Relaxed structures: TaNb2VN4

Films of TaNb2VN4 with (11-20) faces were cut to different thicknesses. Each has the bulk's composition, and bare surfaces. The in-plane lattice was held at the bulk's, and all atoms relaxed.

TaNb2VN4 (P3m1), relaxed in PBEsol:
{"group": "P3m1", "cell": {"a": 2.889, "c": 11.208}, "sites": [["N", "1c", "2/3", "1/3", 0.2539], ["N", "1c", "2/3", "1/3", 0.5094], ["N", "1c", "2/3", "1/3", 0.7397], ["N", "1c", "2/3", "1/3", 0.9968], ["Nb", "1a", 0, 0, 0.1248], ["Nb", "1a", 0, 0, 0.8681], ["Ta", "1a", 0, 0, 0.3819], ["V", "1a", 0, 0, 0.6253]]}

The (11-20) surface of TaNb2VN4 (P3m1), 4.3 Å film, relaxed in PBEsol:
24
Lattice="11.2077 0 0 0 5.0036 0 0 0 15.8888" pbc="T T F"
Nb 1.47 2.576 6.555
Ta 6.938 2.616 6.562
Nb 9.813 2.569 6.554
N 0.021 4.032 6.611
N 2.834 4.1 6.644
N 5.572 4.114 6.639
N 8.379 4.053 6.61
V 4.194 2.733 6.821
N 0.024 1.636 7.944
N 2.843 1.632 7.944
N 5.595 1.649 7.944
N 8.363 1.647 7.944
Nb 1.446 4.987 7.944
V 4.194 4.951 7.944
Ta 6.962 5.001 7.944
Nb 9.812 4.966 7.944
V 4.194 2.733 9.068
N 2.834 4.1 9.245
N 5.572 4.114 9.25
Nb 1.47 2.576 9.334
Ta 6.938 2.616 9.327
Nb 9.813 2.569 9.334
N 0.021 4.032 9.277
N 8.379 4.053 9.279

The (11-20) surface of TaNb2VN4 (P3m1), 4.3 Å film, relaxed in r2SCAN:
24
Lattice="11.2741 0 0 0 5.0321 0 0 0 15.8888" pbc="T T F"
Nb 1.47 2.593 6.546
Nb 9.871 2.577 6.536
Ta 6.986 2.647 6.557
N 0.014 4.049 6.599
N 2.83 4.127 6.624
N 8.43 4.077 6.6
N 5.629 4.151 6.621
V 4.218 2.766 6.84
N 0.015 1.628 7.944
N 2.852 1.633 7.944
N 8.409 1.646 7.944
N 5.65 1.66 7.944
Nb 1.455 5.01 7.944
V 4.222 4.954 7.944
Ta 7.006 5.027 7.944
Nb 9.869 4.982 7.944
V 4.218 2.766 9.049
Nb 1.47 2.593 9.343
Ta 6.986 2.647 9.332
N 0.014 4.049 9.29
N 2.83 4.127 9.264
N 8.43 4.077 9.289
N 5.629 4.151 9.268
Nb 9.871 2.577 9.353

The (11-20) surface of TaNb2VN4 (P3m1), 5.8 Å film, spin-polarized, relaxed in PBEsol:
32
Lattice="11.2077 0 0 0 5.0036 0 0 0 17.3332" pbc="T T F"
Nb 9.808 2.602 6.543
Nb 1.48 2.598 6.553
Ta 6.928 2.616 6.568
N 0.036 4.047 6.613
N 8.36 4.058 6.618
N 2.89 4.057 6.698
N 5.521 4.065 6.699
V 4.201 2.678 6.787
N 0.027 1.665 7.899
N 2.874 1.657 7.926
N 5.545 1.66 7.917
N 8.368 1.668 7.896
Nb 1.457 4.996 7.913
Ta 6.95 5.002 7.908
Nb 9.812 4.999 7.913
V 4.197 0 7.951
Nb 1.457 2.494 9.42
V 4.197 2.502 9.383
Ta 6.95 2.5 9.426
Nb 9.812 2.497 9.42
N 0.027 4.167 9.434
N 2.874 4.159 9.408
N 5.545 4.162 9.417
N 8.368 4.17 9.437
V 4.201 0.177 10.546
N 2.89 1.555 10.635
N 5.521 1.563 10.634
N 0.036 1.545 10.72
N 8.36 1.557 10.715
Nb 1.48 0.096 10.78
Ta 6.928 0.114 10.766
Nb 9.808 0.1 10.79

The (11-20) surface of TaNb2VN4 (P3m1), 5.8 Å film, spin-polarized, relaxed in r2SCAN:
32
Lattice="11.2741 0 0 0 5.0321 0 0 0 17.3332" pbc="T T F"
Nb 1.481 2.621 6.533
Nb 9.867 2.617 6.526
Ta 6.975 2.646 6.552
N 0.036 4.079 6.598
N 8.406 4.092 6.605
N 2.894 4.09 6.662
N 5.57 4.097 6.665
V 4.225 2.682 6.76
N 0.028 1.667 7.885
N 2.889 1.668 7.915
N 5.592 1.67 7.906
N 8.407 1.67 7.884
Nb 1.469 5.017 7.912
V 4.222 5.017 7.934
Ta 6.989 5.022 7.911
Nb 9.869 5.022 7.912
Nb 1.469 2.501 9.421
V 4.222 2.501 9.4
Ta 6.989 2.506 9.422
Nb 9.869 2.506 9.422
N 0.028 4.183 9.449
N 2.889 4.184 9.418
N 5.592 4.186 9.427
N 8.407 4.186 9.45
V 4.225 0.166 10.573
N 0.036 1.563 10.735
N 2.894 1.574 10.672
N 5.57 1.581 10.668
N 8.406 1.576 10.728
Nb 1.481 0.105 10.8
Ta 6.975 0.13 10.781
Nb 9.867 0.101 10.807

The (11-20) surface of TaNb2VN4 (P3m1), 7.2 Å film, spin-polarized, relaxed in PBEsol:
40
Lattice="11.2077 0 0 0 5.0036 0 0 0 18.7776" pbc="T T F"
Nb 1.488 2.59 6.545
Nb 9.808 2.59 6.527
Ta 6.92 2.609 6.557
N 0.039 4.037 6.603
N 8.354 4.048 6.61
N 2.897 4.052 6.708
N 5.515 4.06 6.707
V 4.2 2.66 6.784
Ta 6.944 0.002 7.907
N 0.026 1.663 7.903
N 8.368 1.664 7.903
Nb 1.462 5.001 7.907
Nb 9.811 5.002 7.897
N 2.883 1.657 7.968
N 5.537 1.66 7.962
V 4.199 4.996 7.989
Nb 1.456 2.506 9.389
V 4.199 2.51 9.389
Ta 6.95 2.509 9.389
Nb 9.811 2.51 9.389
N 0.023 4.204 9.389
N 2.884 4.196 9.389
N 5.537 4.2 9.389
N 8.371 4.205 9.389
N 2.883 1.657 10.81
N 5.537 1.66 10.816
V 4.199 4.996 10.788
Ta 6.944 0.002 10.871
N 0.026 1.663 10.874
N 8.368 1.664 10.874
Nb 1.462 5.001 10.871
Nb 9.811 5.002 10.881
V 4.2 2.66 11.994
N 2.897 4.052 12.07
N 5.515 4.06 12.071
Nb 1.488 2.59 12.233
Ta 6.92 2.609 12.22
N 0.039 4.037 12.174
N 8.354 4.048 12.167
Nb 9.808 2.59 12.25

The (11-20) surface of TaNb2VN4 (P3m1), 7.2 Å film, spin-polarized, relaxed in r2SCAN (doubtful):
40
Lattice="11.2741 0 0 0 5.0321 0 0 0 18.7776" pbc="T T F"
Nb 1.487 2.614 6.519
Ta 6.967 2.642 6.542
Nb 9.867 2.604 6.505
N 0.037 4.062 6.582
N 8.406 4.077 6.593
N 2.901 4.086 6.665
N 5.565 4.093 6.67
V 4.22 2.677 6.753
Ta 6.987 0.001 7.902
N 0.024 1.666 7.892
N 2.894 1.663 7.947
N 5.582 1.668 7.942
N 8.415 1.669 7.893
Nb 1.47 5.028 7.896
Nb 9.869 5.026 7.893
V 4.224 5.014 7.973
Nb 1.466 2.512 9.389
V 4.225 2.52 9.389
Ta 6.991 2.515 9.389
Nb 9.868 2.512 9.389
N 0.026 4.22 9.389
N 2.895 4.219 9.389
N 5.581 4.226 9.389
N 8.414 4.223 9.389
N 2.894 1.663 10.83
N 5.582 1.668 10.836
V 4.224 5.014 10.805
Ta 6.987 0.001 10.875
N 0.024 1.666 10.886
N 8.415 1.669 10.885
Nb 1.47 5.028 10.882
Nb 9.869 5.026 10.884
V 4.22 2.677 12.024
N 2.901 4.086 12.112
N 5.565 4.093 12.108
Ta 6.967 2.642 12.236
N 0.037 4.062 12.195
N 8.406 4.077 12.185
Nb 1.487 2.614 12.259
Nb 9.867 2.604 12.272
